Pb2Sn2Te3Se (Cm)

This crystal was built from PbSnS2 (P21/m) by replacing S by Se, then replacing 75% of the Se by Te in an ordered pattern.

Method
r2SCAN+rVV10: meta-GGA DFT (VASP), gave the structure
rev-vdW-DF2: plane-wave DFT (VASP), relaxed for itself
PBE0: hybrid DFT (VASP), at the r2SCAN+rVV10 geometry

Computing times, on virtual CPUs of a shared Intel Xeon server
Method | k-points | One run
r2SCAN+rVV10 (VASP) | 4×4×3 | 4.5 min on 12 CPUs
rev-vdW-DF2 (VASP) | 4×4×3 | 2.8 min on 12 CPUs
PBE0 (VASP) | 2×2×2 | 5.4 min on 16 CPUs
HSE06 (VASP) | 2×2×2 | 5 min on 16 CPUs
G0W0@r2SCAN (VASP) | 2×2×2 | 38 min on 16 CPUs
evGW0@r2SCAN (VASP) | 2×2×1 | 14 min on 16 CPUs
One run is the wall time to compute the 16-atom cell from scratch, at fixed geometry with those k-points, plus any analysis of its bands, orbitals and charges, which differs between methods. Semilocal runs correct the energies, forces and stresses of HSE06 (VASP) for a coarse k-mesh, and a single run's time leaves them out.

The PBE0 k-mesh misses a band edge, which was reached by a step of 0.18 eV along the r2SCAN+rVV10 bands. Spin-orbit coupling is left out of the properties listed below, though the crystal holds Pb and Te. PBE0 is a global hybrid on PBE. PBE0 typically makes a semiconductor's gap 0.5 eV too wide.

Properties
Method | Band gap (eV) | Formation energy (eV/atom) | Volume per atom (Å³) | Harmonic-mean electron mass (m_e)
r2SCAN+rVV10 | 0.54 | −0.391 | 31.85 | 0.213
rev-vdW-DF2 | 0.43 | −0.348 | 31.86 | 0.188
PBE0 | 1.32 | n/a | n/a | n/a

In r2SCAN+rVV10 the gap is indirect; the conduction edge is mainly Sn p and Pb p. The self-consistent evGW0@r2SCAN in the program VASP gives a band gap of 0.54 eV.

Structure
Monoclinic, Cm (No. 8), with a = 13.092 Å, b = 9.086 Å, c = 9.071 Å, β = 109.2°
Se 2a (0.9822, 0, 0.948), 2a (0.4871, 0, 0.437)
Te 2a (0.4859, 0, 0.938), 4b (0.2586, 0.249, 0.073), 2a (0.9826, 0, 0.427), 4b (0.2639, 0.252, 0.587)
Sn 2a (0.7649, 0, 0.819), 2a (0.2519, 0, 0.818), 4b (0.4929, 0.268, 0.163)
Pb 2a (0.7367, 0, 0.315), 2a (0.2596, 0, 0.321), 4b (0.0092, 0.266, 0.665)